Monoclinic PbGeIn2F10 from first principles

PbGeIn2F10 was derived from SnGaF5 (C2/c) by replacing Sn by Pb, then replacing 50% of the Pb by Ge in an ordered pattern, then replacing Ga by In.

How was it computed?
GPAW relaxed the cell in PBEsol, with GPAW's PBE PAW data sets, plane waves to 600 eV, Gaussian smearing of 0.02 eV. That geometry also served for the hybrid HSE06 (VASP) and MGGAC (VASP).

Computing times, on virtual CPUs of a shared Intel Xeon server
Method | k-points | One run
PBEsol (GPAW) | 5×5×3 | 7.6 min on 2 CPUs
MGGAC (VASP) | 5×5×3 | not given
DSH (VASP) | 3×3×2 | not given
HSE06 (VASP) | 3×3×2 | not given
HSE06+BSE (VASP) | 4×4×3 | not given
One run is the wall time to compute the 14-atom cell from scratch, at fixed geometry with those k-points, plus any analysis of its bands, orbitals and charges, which differs between methods. One run of DSH (VASP) leaves out the run for its permittivity. The time of a method with +BSE in its name includes its semilocal bands and screening, but not the run whose gap it borrows.

Spin-orbit coupling is left out of the properties listed below, though the crystal holds Pb. MGGAC is a meta-GGA whose exchange comes from a model hole and depends on the kinetic energy density alone.

Where are the atoms?
The crystal is monoclinic (C2). Its primitive cell in POSCAR format:
PbGeIn2F10
1.0
4.5311 -3.5052 0.03
4.5311 3.5052 0.03
-3.1424 0 7.4425
F In Ge Pb
10 2 1 1
Direct
0.9175 0.0825 0.25
0.0832 0.9168 0.75
0.7345 0.3163 0.5624
0.2587 0.6748 0.4116
0.6837 0.2655 0.9376
0.3252 0.7413 0.0884
0.2184 0.2829 0.0964
0.8216 0.718 0.9054
0.7171 0.7816 0.4036
0.282 0.1784 0.5946
0.0037 0.0119 0.0053
0.9881 0.9963 0.4947
0.4882 0.5118 0.25
0.4781 0.5219 0.75

What does the calculation predict?
Property | PBEsol | HSE06 | MGGAC
Band gap (eV) | 3.14 | 4.56 | 3.98
Formation energy (eV/atom) | −2.343 | n/a | n/a
Volume per atom (Å³) | 16.93 | n/a | n/a
Harmonic-mean electron mass (m_e) | 0.605 | n/a | 0.616

In PBEsol the gap is indirect; the valence edge is mainly F p and Ge s; the conduction edge is mainly In s and F p. The hybrid DSH in the program VASP disagrees on the band gap, giving 6.50 eV. r2SCAN in the program VASP has no result, as it relaxes the parent to another structure. r2SCAN in the program GPAW has no result, as it relaxes the parent to another structure. Excitons were added by the Bethe-Salpeter equation (HSE06+BSE, in VASP), on PBEsol bands moved rigidly to the gap of HSE06. The equation's k-mesh and limited bands can put its refractive index 5% off, or 10% near the absorption edge. HSE06's gap is often 1 to 3 eV too narrow in a wide-gap crystal, and about 1 eV in a thin film, which puts the excitons too low by as much, and an index up to 15% too high. In HSE06+BSE, the mean refractive index at 589 nm is 1.80.